Relaxed structures: CdHgZn2S4

A uniaxial stress strained CdHgZn2S4 along [11-20]. Positive strain is tensile. Indices refer to the conventional cell of the ordered crystal (R3m). The atoms and the rest of the lattice relaxed, so that the only stress is the imposed one.

CdHgZn2S4 (R3m), relaxed in HSE06 (our DFT code):
{"group": "R3m", "cell": {"a": 3.995, "c": 39.527}, "sites": [["Cd", "3a", 0, 0, 0.1212], ["Hg", "3a", 0, 0, 0.8767], ["S", "3a", 0, 0, 0.057], ["S", "3a", 0, 0, 0.3128], ["S", "3a", 0, 0, 0.5691], ["S", "3a", 0, 0, 0.8128], ["Zn", "3a", 0, 0, 0.3721], ["Zn", "3a", 0, 0, 0.6283]]}

CdHgZn2S4 (R3m), relaxed in PBEsol+U (VASP):
{"group": "R3m", "cell": {"a": 3.933, "c": 39.103}, "sites": [["Cd", "3a", 0, 0, 0.1203], ["Hg", "3a", 0, 0, 0.8767], ["S", "3a", 0, 0, 0.056], ["S", "3a", 0, 0, 0.3129], ["S", "3a", 0, 0, 0.5705], ["S", "3a", 0, 0, 0.8129], ["Zn", "3a", 0, 0, 0.3717], ["Zn", "3a", 0, 0, 0.6289]]}

CdHgZn2S4 (R3m), relaxed in r2SCAN+D3(BJ) (our DFT code):
{"group": "R3m", "cell": {"a": 3.948, "c": 39.378}, "sites": [["Cd", "3a", 0, 0, 0.8795], ["Hg", "3a", 0, 0, 0.1236], ["S", "3a", 0, 0, 0.1872], ["S", "3a", 0, 0, 0.4299], ["S", "3a", 0, 0, 0.687], ["S", "3a", 0, 0, 0.9435], ["Zn", "3a", 0, 0, 0.3713], ["Zn", "3a", 0, 0, 0.6281]]}

CdHgZn2S4 (R3m), -1.5% uniaxial strain along [11-20], relaxed in HSE06 (our DFT code):
{"group": "Cm", "cell": {"a": 6.963, "b": 3.935, "c": 13.398, "beta": 99.46}, "sites": [["Cd", "2a", 0.38, 0.5, 0.6368], ["Hg", "2a", 0.1265, 0, 0.3705], ["S", "2a", 0.1859, 0.5, 0.0613], ["S", "2a", 0.1859, 0, 0.5613], ["S", "2a", 0.4306, 0, 0.2921], ["S", "2a", 0.4417, 0.5, 0.8287], ["Zn", "2a", 0.1278, 0.5, 0.8839], ["Zn", "2a", 0.3717, 0, 0.1153]]}

CdHgZn2S4 (R3m), -1.5% uniaxial strain along [11-20], relaxed in PBEsol (our DFT code):
{"group": "Cm", "cell": {"a": 6.878, "b": 3.886, "c": 13.279, "beta": 99.41}, "sites": [["Cd", "2a", 0.3803, 0.5, 0.6383], ["Hg", "2a", 0.1273, 0, 0.3711], ["S", "2a", 0.1856, 0.5, 0.061], ["S", "2a", 0.1856, 0, 0.5614], ["S", "2a", 0.4304, 0, 0.2902], ["S", "2a", 0.4417, 0.5, 0.8297], ["Zn", "2a", 0.1277, 0.5, 0.884], ["Zn", "2a", 0.3714, 0, 0.1143]]}

CdHgZn2S4 (R3m), -1.5% uniaxial strain along [11-20], relaxed in r2SCAN (our DFT code):
{"group": "Cm", "cell": {"a": 6.925, "b": 3.912, "c": 13.399, "beta": 99.4}, "sites": [["Cd", "2a", 0.38, 0.5, 0.6385], ["Hg", "2a", 0.128, 0, 0.3711], ["S", "2a", 0.1853, 0, 0.5613], ["S", "2a", 0.1855, 0.5, 0.0607], ["S", "2a", 0.4304, 0, 0.2895], ["S", "2a", 0.4417, 0.5, 0.83], ["Zn", "2a", 0.1277, 0.5, 0.8846], ["Zn", "2a", 0.3713, 0, 0.1143]]}

CdHgZn2S4 (R3m), -1.5% uniaxial strain along [11-20], relaxed in r2SCAN+D3(BJ) (our DFT code):
{"group": "Cm", "cell": {"a": 6.885, "b": 3.889, "c": 13.345, "beta": 99.38}, "sites": [["Cd", "2a", 0.3799, 0.5, 0.639], ["Hg", "2a", 0.1285, 0, 0.3714], ["S", "2a", 0.1849, 0, 0.5612], ["S", "2a", 0.1854, 0.5, 0.0606], ["S", "2a", 0.4306, 0, 0.289], ["S", "2a", 0.4416, 0.5, 0.8301], ["Zn", "2a", 0.1277, 0.5, 0.8846], ["Zn", "2a", 0.3713, 0, 0.114]]}

CdHgZn2S4 (R3m), -1.5% uniaxial strain along [11-20], relaxed in LDA (CP2K):
{"group": "Cm", "cell": {"a": 6.82, "b": 3.853, "c": 13.199, "beta": 99.4}, "sites": [["Cd", "2a", 0.3804, 0.5, 0.639], ["Hg", "2a", 0.1273, 0, 0.3706], ["S", "2a", 0.1853, 0, 0.5606], ["S", "2a", 0.1856, 0.5, 0.0611], ["S", "2a", 0.4302, 0, 0.2894], ["S", "2a", 0.442, 0.5, 0.8309], ["Zn", "2a", 0.1279, 0.5, 0.8845], ["Zn", "2a", 0.3713, 0, 0.1139]]}

CdHgZn2S4 (R3m), -3% uniaxial strain along [11-20], relaxed in HSE06 (our DFT code):
{"group": "Cm", "cell": {"a": 7.007, "b": 3.875, "c": 13.42, "beta": 99.02}, "sites": [["Cd", "2a", 0.3811, 0.5, 0.6373], ["Hg", "2a", 0.1299, 0, 0.371], ["S", "2a", 0.1845, 0, 0.5609], ["S", "2a", 0.1845, 0.5, 0.0609], ["S", "2a", 0.4304, 0, 0.2916], ["S", "2a", 0.4402, 0.5, 0.8285], ["Zn", "2a", 0.1277, 0.5, 0.8842], ["Zn", "2a", 0.3718, 0, 0.1155]]}

CdHgZn2S4 (R3m), -3% uniaxial strain along [11-20], relaxed in PBEsol (our DFT code):
{"group": "Cm", "cell": {"a": 6.923, "b": 3.827, "c": 13.304, "beta": 98.97}, "sites": [["Cd", "2a", 0.3812, 0.5, 0.6388], ["Hg", "2a", 0.1312, 0, 0.3716], ["S", "2a", 0.1839, 0, 0.561], ["S", "2a", 0.1841, 0.5, 0.0606], ["S", "2a", 0.4306, 0, 0.2897], ["S", "2a", 0.4399, 0.5, 0.8295], ["Zn", "2a", 0.1275, 0.5, 0.8843], ["Zn", "2a", 0.3716, 0, 0.1145]]}

CdHgZn2S4 (R3m), -3% uniaxial strain along [11-20], relaxed in r2SCAN (our DFT code):
{"group": "Cm", "cell": {"a": 6.969, "b": 3.853, "c": 13.422, "beta": 98.97}, "sites": [["Cd", "2a", 0.3806, 0.5, 0.639], ["Hg", "2a", 0.1324, 0, 0.3717], ["S", "2a", 0.1833, 0, 0.561], ["S", "2a", 0.184, 0.5, 0.0603], ["S", "2a", 0.4309, 0, 0.289], ["S", "2a", 0.4399, 0.5, 0.8297], ["Zn", "2a", 0.1274, 0.5, 0.8849], ["Zn", "2a", 0.3714, 0, 0.1145]]}

CdHgZn2S4 (R3m), -3% uniaxial strain along [11-20], relaxed in r2SCAN+D3(BJ) (our DFT code):
{"group": "Cm", "cell": {"a": 6.93, "b": 3.83, "c": 13.368, "beta": 98.94}, "sites": [["Cd", "2a", 0.3802, 0.5, 0.6395], ["Hg", "2a", 0.1333, 0, 0.3719], ["S", "2a", 0.1826, 0, 0.5609], ["S", "2a", 0.1839, 0.5, 0.0602], ["S", "2a", 0.4313, 0, 0.2885], ["S", "2a", 0.4397, 0.5, 0.8298], ["Zn", "2a", 0.1275, 0.5, 0.8849], ["Zn", "2a", 0.3715, 0, 0.1142]]}

CdHgZn2S4 (R3m), -3% uniaxial strain along [11-20], relaxed in LDA (CP2K):
{"group": "Cm", "cell": {"a": 6.865, "b": 3.794, "c": 13.223, "beta": 98.96}, "sites": [["Cd", "2a", 0.3813, 0.5, 0.6395], ["Hg", "2a", 0.1312, 0, 0.3711], ["S", "2a", 0.1835, 0, 0.5603], ["S", "2a", 0.184, 0.5, 0.0607], ["S", "2a", 0.4305, 0, 0.2889], ["S", "2a", 0.4402, 0.5, 0.8306], ["Zn", "2a", 0.1278, 0.5, 0.8848], ["Zn", "2a", 0.3715, 0, 0.1141]]}

CdHgZn2S4 (R3m), -4.5% uniaxial strain along [11-20], relaxed in HSE06 (our DFT code):
{"group": "Cm", "cell": {"a": 7.049, "b": 3.815, "c": 13.444, "beta": 98.6}, "sites": [["Cd", "2a", 0.3821, 0.5, 0.6378], ["Hg", "2a", 0.1332, 0, 0.3715], ["S", "2a", 0.1829, 0, 0.5606], ["S", "2a", 0.1831, 0.5, 0.0605], ["S", "2a", 0.4302, 0, 0.2911], ["S", "2a", 0.4386, 0.5, 0.8282], ["Zn", "2a", 0.1277, 0.5, 0.8845], ["Zn", "2a", 0.3721, 0, 0.1157]]}

CdHgZn2S4 (R3m), -4.5% uniaxial strain along [11-20], relaxed in PBEsol (our DFT code):
{"group": "Cm", "cell": {"a": 6.966, "b": 3.768, "c": 13.329, "beta": 98.55}, "sites": [["Cd", "2a", 0.3819, 0.5, 0.6393], ["Hg", "2a", 0.135, 0, 0.3721], ["S", "2a", 0.1821, 0, 0.5606], ["S", "2a", 0.1827, 0.5, 0.0602], ["S", "2a", 0.4308, 0, 0.2892], ["S", "2a", 0.4382, 0.5, 0.8292], ["Zn", "2a", 0.1275, 0.5, 0.8846], ["Zn", "2a", 0.3719, 0, 0.1148]]}

CdHgZn2S4 (R3m), -4.5% uniaxial strain along [11-20], relaxed in r2SCAN (our DFT code):
{"group": "Cm", "cell": {"a": 7.012, "b": 3.793, "c": 13.446, "beta": 98.56}, "sites": [["Cd", "2a", 0.3811, 0.5, 0.6395], ["Hg", "2a", 0.1367, 0, 0.3722], ["S", "2a", 0.1812, 0, 0.5606], ["S", "2a", 0.1826, 0.5, 0.0599], ["S", "2a", 0.4315, 0, 0.2885], ["S", "2a", 0.4381, 0.5, 0.8294], ["Zn", "2a", 0.1273, 0.5, 0.8852], ["Zn", "2a", 0.3716, 0, 0.1147]]}

CdHgZn2S4 (R3m), -4.5% uniaxial strain along [11-20], relaxed in PBEsol+U (VASP):
{"group": "Cm", "cell": {"a": 6.943, "b": 3.755, "c": 13.3, "beta": 98.57}, "sites": [["Cd", "2a", 0.3823, 0.5, 0.6408], ["Hg", "2a", 0.1357, 0, 0.3715], ["S", "2a", 0.1819, 0, 0.5604], ["S", "2a", 0.1826, 0.5, 0.06], ["S", "2a", 0.4306, 0, 0.2869], ["S", "2a", 0.4385, 0.5, 0.8312], ["Zn", "2a", 0.1272, 0.5, 0.8856], ["Zn", "2a", 0.3713, 0, 0.1137]]}

CdHgZn2S4 (R3m), -4.5% uniaxial strain along [11-20], relaxed in r2SCAN+D3(BJ) (our DFT code):
{"group": "Cm", "cell": {"a": 6.973, "b": 3.771, "c": 13.392, "beta": 98.54}, "sites": [["Cd", "2a", 0.3804, 0.5, 0.64], ["Hg", "2a", 0.138, 0, 0.3725], ["S", "2a", 0.1801, 0, 0.5605], ["S", "2a", 0.1824, 0.5, 0.0598], ["S", "2a", 0.4322, 0, 0.2881], ["S", "2a", 0.4377, 0.5, 0.8295], ["Zn", "2a", 0.1273, 0.5, 0.8852], ["Zn", "2a", 0.3718, 0, 0.1145]]}

CdHgZn2S4 (R3m), -4.5% uniaxial strain along [11-20], relaxed in LDA (CP2K):
{"group": "Cm", "cell": {"a": 6.908, "b": 3.736, "c": 13.249, "beta": 98.55}, "sites": [["Cd", "2a", 0.382, 0.5, 0.64], ["Hg", "2a", 0.135, 0, 0.3716], ["S", "2a", 0.1816, 0, 0.5599], ["S", "2a", 0.1825, 0.5, 0.0603], ["S", "2a", 0.4308, 0, 0.2884], ["S", "2a", 0.4384, 0.5, 0.8303], ["Zn", "2a", 0.1278, 0.5, 0.8852], ["Zn", "2a", 0.3718, 0, 0.1144]]}

CdHgZn2S4 (R3m), -4.5% uniaxial strain along [11-20], other dimensions held, relaxed in HSE06 (our DFT code):
{"group": "Cm", "cell": {"a": 6.919, "b": 3.815, "c": 13.376, "beta": 99.93}, "sites": [["Cd", "2a", 0.3806, 0.5, 0.6385], ["Hg", "2a", 0.1379, 0, 0.372], ["S", "2a", 0.1805, 0, 0.5604], ["S", "2a", 0.1834, 0.5, 0.0604], ["S", "2a", 0.4333, 0, 0.2906], ["S", "2a", 0.4356, 0.5, 0.8285], ["Zn", "2a", 0.1255, 0.5, 0.8844], ["Zn", "2a", 0.3732, 0, 0.1152]]}

CdHgZn2S4 (R3m), -4.5% uniaxial strain along [11-20], other dimensions held, relaxed in PBEsol (our DFT code):
{"group": "Cm", "cell": {"a": 6.833, "b": 3.768, "c": 13.256, "beta": 99.89}, "sites": [["Cd", "2a", 0.1216, 0, 0.36], ["Hg", "2a", 0.3577, 0.5, 0.6273], ["S", "2a", 0.0642, 0.5, 0.7113], ["S", "2a", 0.0652, 0, 0.1705], ["S", "2a", 0.3169, 0, 0.9399], ["S", "2a", 0.3224, 0.5, 0.4396], ["Zn", "2a", 0.1269, 0.5, 0.8858], ["Zn", "2a", 0.375, 0, 0.1155]]}

CdHgZn2S4 (R3m), -4.5% uniaxial strain along [11-20], other dimensions held, relaxed in r2SCAN (our DFT code):
{"group": "Cm", "cell": {"a": 6.88, "b": 3.793, "c": 13.377, "beta": 99.87}, "sites": [["Cd", "2a", 0.3742, 0.5, 0.6401], ["Hg", "2a", 0.1483, 0, 0.373], ["S", "2a", 0.1734, 0, 0.5601], ["S", "2a", 0.1832, 0.5, 0.0598], ["S", "2a", 0.4342, 0.5, 0.8296], ["S", "2a", 0.4394, 0, 0.288], ["Zn", "2a", 0.1243, 0.5, 0.885], ["Zn", "2a", 0.373, 0, 0.1143]]}

CdHgZn2S4 (R3m), -4.5% uniaxial strain along [11-20], other dimensions held, relaxed in r2SCAN+D3(BJ) (our DFT code):
{"group": "Cm", "cell": {"a": 6.839, "b": 3.771, "c": 13.322, "beta": 99.85}, "sites": [["Cd", "2a", 0.1326, 0, 0.3595], ["Hg", "2a", 0.3438, 0.5, 0.6263], ["S", "2a", 0.0551, 0.5, 0.7123], ["S", "2a", 0.0663, 0, 0.1704], ["S", "2a", 0.3164, 0, 0.9403], ["S", "2a", 0.3335, 0.5, 0.4404], ["Zn", "2a", 0.1264, 0.5, 0.8858], ["Zn", "2a", 0.3758, 0, 0.115]]}

CdHgZn2S4 (R3m), -4.5% uniaxial strain along [11-20], other dimensions held, relaxed in LDA (CP2K):
{"group": "Cm", "cell": {"a": 6.775, "b": 3.736, "c": 13.175, "beta": 99.87}, "sites": [["Cd", "2a", 0.1218, 0, 0.3593], ["Hg", "2a", 0.3574, 0.5, 0.6278], ["S", "2a", 0.0639, 0.5, 0.7121], ["S", "2a", 0.0651, 0, 0.1694], ["S", "2a", 0.3168, 0, 0.9398], ["S", "2a", 0.323, 0.5, 0.4403], ["Zn", "2a", 0.1269, 0.5, 0.8862], ["Zn", "2a", 0.3751, 0, 0.115]]}
